Relaxed structures: RuFe2Pt

Biaxial strain was applied to RuFe2Pt in the (001) plane. Positive strain is tensile. The atoms and the rest of the lattice relaxed, so that the only stress is the imposed one.

RuFe2Pt (P4/mmm), spin-polarized, relaxed in PBEsol (GPAW):
{"group": "P4/mmm", "cell": {"a": 3.828, "c": 3.505}, "sites": [["Fe", "2f", 0, 0.5, 0], ["Pt", "1d", 0.5, 0.5, 0.5], ["Ru", "1b", 0, 0, 0.5]]}

RuFe2Pt (P4/mmm), -0.5% biaxial strain in the (001) plane, spin-polarized, relaxed in PBEsol (GPAW):
{"group": "P4/mmm", "cell": {"a": 3.809, "c": 3.525}, "sites": [["Fe", "2f", 0, 0.5, 0], ["Pt", "1d", 0.5, 0.5, 0.5], ["Ru", "1b", 0, 0, 0.5]]}

RuFe2Pt (P4/mmm), +0.5% biaxial strain in the (001) plane, spin-polarized, relaxed in PBEsol (GPAW):
{"group": "P4/mmm", "cell": {"a": 3.848, "c": 3.484}, "sites": [["Fe", "2f", 0, 0.5, 0], ["Pt", "1d", 0.5, 0.5, 0.5], ["Ru", "1b", 0, 0, 0.5]]}

RuFe2Pt (P4/mmm), +1% biaxial strain in the (001) plane, spin-polarized, relaxed in PBEsol (GPAW):
{"group": "P4/mmm", "cell": {"a": 3.867, "c": 3.463}, "sites": [["Fe", "2f", 0, 0.5, 0], ["Pt", "1d", 0.5, 0.5, 0.5], ["Ru", "1b", 0, 0, 0.5]]}

RuFe2Pt (P4/mmm), +1% biaxial strain in the (001) plane, other dimensions held, spin-polarized, relaxed in PBEsol (GPAW):
{"group": "P4/mmm", "cell": {"a": 3.867, "c": 3.505}, "sites": [["Fe", "2f", 0, 0.5, 0], ["Pt", "1d", 0.5, 0.5, 0.5], ["Ru", "1b", 0, 0, 0.5]]}
